Relaxed structures: PtSn

A uniaxial stress strained PtSn along [0001]. Positive strain is tensile. The atoms and the rest of the lattice relaxed, so that the only stress is the imposed one.

PtSn (P63/mmc), relaxed in rev-vdW-DF2 (CP2K):
{"group": "P6_3/mmc", "cell": {"a": 4.223, "c": 5.522}, "sites": [["Pt", "2a", 0, 0, 0], ["Sn", "2c", "1/3", "2/3", 0.25]]}

PtSn (P63/mmc), -0.5% uniaxial strain along [0001], relaxed in r2SCAN (VASP):
{"group": "P6_3/mmc", "cell": {"a": 4.147, "c": 5.454}, "sites": [["Pt", "2a", 0, 0, 0], ["Sn", "2c", "1/3", "2/3", 0.25]]}

PtSn (P63/mmc), -0.5% uniaxial strain along [0001], relaxed in PBEsol (VASP):
{"group": "P6_3/mmc", "cell": {"a": 4.131, "c": 5.413}, "sites": [["Pt", "2a", 0, 0, 0], ["Sn", "2c", "1/3", "2/3", 0.25]]}

PtSn (P63/mmc), -1% uniaxial strain along [0001], relaxed in r2SCAN (VASP):
{"group": "P6_3/mmc", "cell": {"a": 4.153, "c": 5.426}, "sites": [["Pt", "2a", 0, 0, 0], ["Sn", "2c", "1/3", "2/3", 0.25]]}

PtSn (P63/mmc), -1% uniaxial strain along [0001], relaxed in PBEsol (VASP):
{"group": "P6_3/mmc", "cell": {"a": 4.137, "c": 5.386}, "sites": [["Pt", "2a", 0, 0, 0], ["Sn", "2c", "1/3", "2/3", 0.25]]}

PtSn (P63/mmc), -1.5% uniaxial strain along [0001], relaxed in r2SCAN (VASP):
{"group": "P6_3/mmc", "cell": {"a": 4.159, "c": 5.399}, "sites": [["Pt", "2a", 0, 0, 0], ["Sn", "2c", "1/3", "2/3", 0.25]]}

PtSn (P63/mmc), -1.5% uniaxial strain along [0001], relaxed in PBEsol (VASP):
{"group": "P6_3/mmc", "cell": {"a": 4.143, "c": 5.359}, "sites": [["Pt", "2a", 0, 0, 0], ["Sn", "2c", "1/3", "2/3", 0.25]]}

PtSn (P63/mmc), -1.5% uniaxial strain along [0001], relaxed in rev-vdW-DF2 (CP2K):
{"group": "P6_3/mmc", "cell": {"a": 4.241, "c": 5.439}, "sites": [["Pt", "2a", 0, 0, 0], ["Sn", "2c", "1/3", "2/3", 0.25]]}

PtSn (P63/mmc), -1.5% uniaxial strain along [0001], other dimensions held, relaxed in r2SCAN (VASP):
{"group": "P6_3/mmc", "cell": {"a": 4.141, "c": 5.399}, "sites": [["Pt", "2a", 0, 0, 0], ["Sn", "2c", "1/3", "2/3", 0.25]]}

PtSn (P63/mmc), -1.5% uniaxial strain along [0001], other dimensions held, relaxed in PBEsol (VASP):
{"group": "P6_3/mmc", "cell": {"a": 4.125, "c": 5.359}, "sites": [["Pt", "2a", 0, 0, 0], ["Sn", "2c", "1/3", "2/3", 0.25]]}
